Hexagonal LiBeP from first principles

LiBeP was modelled from LiBaP (P63/mmc) by replacing Ba by Be.

Method
VASP relaxed the cell in r2SCAN, with PBE PAW potentials (Li_sv, Be, P), a 520 eV cutoff, Gaussian smearing of 0.1 eV. A copy was also relaxed with PBEsol (Quantum ESPRESSO), the machine-learned potential MACE-MPA-0 and LDA (GPAW).

Computing times, on virtual CPUs of a shared Intel Xeon server
Method | k-points | One run
r2SCAN (VASP) | 12×12×6 | not given
r2SCAN (GPAW) | 12×12×6 | 1.9 min on 2 CPUs
PBEsol (Quantum ESPRESSO) | 12×12×6 | not given
LDA (GPAW) | 12×12×6 | 38 s on 2 CPUs
M11-L (VASP) | 12×12×6 | not given
TPSS (VASP) | 12×12×6 | not given
N12-SX (VASP) | 7×7×3 | not given
HSE06 (VASP) | 12×12×6 | not given
MACE-MPA-0 | n/a | under 1 s on 1 CPU
One run is the wall time to compute the 6-atom cell from scratch, at fixed geometry with those k-points, plus any analysis of its bands, orbitals and charges, which differs between methods. HSE06 (VASP) takes its exact exchange from every second k-point along each axis.

The cell's proportions changed by 44% as it relaxed. A machine-learned potential finds that this structure, once disturbed, distorts and gains at least 434 meV per atom. The formation energy's elemental references include orthorhombic P. The density of states is a broadened average over interpolated bands, and can be 20% or more from the value at the Fermi level itself.

Properties
Property | r2SCAN | PBEsol | MACE-MPA-0 | LDA
Formation energy (eV/atom) | −0.065 | −0.069 | −0.010 | −0.070
Volume per atom (Å³) | 11.56 | 11.32 | 11.38 | 11.18
Density of states at E_F (states/eV per atom) | 0.05 | 0.05 | n/a | 0.05
Highest phonon at Γ (cm⁻¹) | n/a | 568 | 532 | n/a

It has no band gap in r2SCAN. It has none in HSE06 either.

Experiment
A sample of this composition has been made, with a cell that fits P4/nmm (quoted by Isikaku-Ironkwe, 2012).

Stability
At 0 K, PBEsol finds it unstable against strain.

Structure
{"space_group": "P63/mmc (No. 194)", "abc_angstrom": [3.918, 3.918, 5.217], "angles": [90, 90, 120], "sites": [["Li", "2c", 0.3333, 0.6667, 0.25], ["P", "2d", 0.6667, 0.3333, 0.25], ["Be", "2a", 0, 0, 0]]}